Cd3Be2Se2Te3 (R3m)

This crystal was built from Cd3Hg2Se2Te3 (R3m; itself made from CdTe by substitution) by replacing Hg by Be.

r2SCAN: meta-GGA DFT (our DFT code), gave the structure
HSE06: hybrid DFT (VASP), at the r2SCAN geometry
PBEsol: plane-wave DFT (our DFT code), relaxed for itself
PET-OMAD-S: machine-learned potential, relaxed for itself

Computing times, on virtual CPUs of a shared AMD EPYC server
Method | k-points | One run
r2SCAN (our DFT code) | 7×7×7 | 3 min on 1 CPU
PBEsol (our DFT code) | 7×7×7 | 93 s on 1 CPU
HSE06 (VASP) | 4×4×4 | not given
PET-OMAD-S | n/a | under 1 s on 1 CPU
One run is the wall time to compute the 10-atom cell from scratch, at fixed geometry with those k-points, plus any analysis of its bands, orbitals and charges, which differs between methods.

Spin-orbit coupling is left out of the properties listed below, though the crystal holds Te.

Property | r2SCAN | HSE06 | PBEsol | PET-OMAD-S
Band gap (eV) | 0.94 | 1.29 | 0.45 | n/a
Formation energy (eV/atom) | −0.504 | n/a | −0.350 | −0.352
Volume per atom (Å³) | 27.65 | n/a | 26.86 | 26.89
Bulk modulus (GPa) | n/a | n/a | 50 | 49
Harmonic-mean electron mass (m_e) | 0.155 | n/a | 0.107 | n/a
Harmonic-mean hole mass (m_e) | 0.33 | n/a | 0.24 | n/a
Shear modulus (GPa) | n/a | n/a | 18 | 17

In r2SCAN the gap is direct; the valence edge is mainly Te p.

At 0 K, r2SCAN finds it unstable, with imaginary vibration at the zone centre (down to 98i cm⁻¹), though PBEsol finds no imaginary vibration at the zone centre.

Trigonal, R3m (No. 160, hexagonal axes), with a = 4.239 Å, c = 53.306 Å
Se 3a (0, 0, 0.2549), 3a (0, 0, 0.6565)
Cd 3a (0, 0, 0.7965), 3a (0, 0, 0.2059), 3a (0, 0, 0.6069)
Te 3a (0, 0, 0.0465), 3a (0, 0, 0.4394), 3a (0, 0, 0.8486)
Be 3a (0, 0, 0.0010), 3a (0, 0, 0.3939)